Relaxed structures: CoNi2Al4

In CoNi2Al4, a fraction x of the Co atoms was replaced by Rh. Every composition used one cell of 14 atoms with 2 of these sites, and the atoms and the lattice relaxed.

CoNi2Al4 (C2/m), relaxed in r2SCAN (VASP):
{"group": "C2/m", "cell": {"a": 6.928, "b": 3.998, "c": 6.863, "beta": 109.65}, "sites": [["Al", "4i", 0.1218, 0.5, 0.8653], ["Al", "4i", 0.128, 0, 0.3841], ["Co", "2a", 0, 0, 0], ["Ni", "4i", 0.2463, 0.5, 0.239]]}

CoNi2Al4 (C2/m), relaxed in PBEsol (VASP):
{"group": "C2/m", "cell": {"a": 6.933, "b": 4.001, "c": 6.859, "beta": 109.68}, "sites": [["Al", "4i", 0.1216, 0.5, 0.8646], ["Al", "4i", 0.128, 0, 0.3843], ["Co", "2a", 0, 0, 0], ["Ni", "4i", 0.2463, 0.5, 0.239]]}

CoRhNi4Al8 (P2/m), relaxed in PBEsol (VASP):
{"group": "P2/m", "cell": {"a": 6.905, "b": 4.037, "c": 7.0, "beta": 109.74}, "sites": [["Al", "2m", 0.1378, 0, 0.3844], ["Al", "2m", 0.3907, 0, 0.1321], ["Al", "2n", 0.1412, 0.5, 0.8746], ["Al", "2n", 0.3841, 0.5, 0.6259], ["Co", "1f", 0, 0.5, 0.5], ["Ni", "2m", 0.2396, 0, 0.7456], ["Ni", "2n", 0.2401, 0.5, 0.2476], ["Rh", "1a", 0, 0, 0]]}

RhNi2Al4 (C2/m), relaxed in r2SCAN (VASP):
{"group": "C2/m", "cell": {"a": 7.055, "b": 4.073, "c": 6.96, "beta": 109.74}, "sites": [["Al", "4i", 0.1189, 0.5, 0.8564], ["Al", "4i", 0.1301, 0, 0.3903], ["Ni", "4i", 0.2471, 0.5, 0.2414], ["Rh", "2a", 0, 0, 0]]}

RhNi2Al4 (C2/m), relaxed in PBEsol (VASP):
{"group": "C2/m", "cell": {"a": 7.054, "b": 4.072, "c": 6.949, "beta": 109.76}, "sites": [["Al", "4i", 0.1185, 0.5, 0.8554], ["Al", "4i", 0.1302, 0, 0.3905], ["Ni", "4i", 0.2468, 0.5, 0.2405], ["Rh", "2a", 0, 0, 0]]}
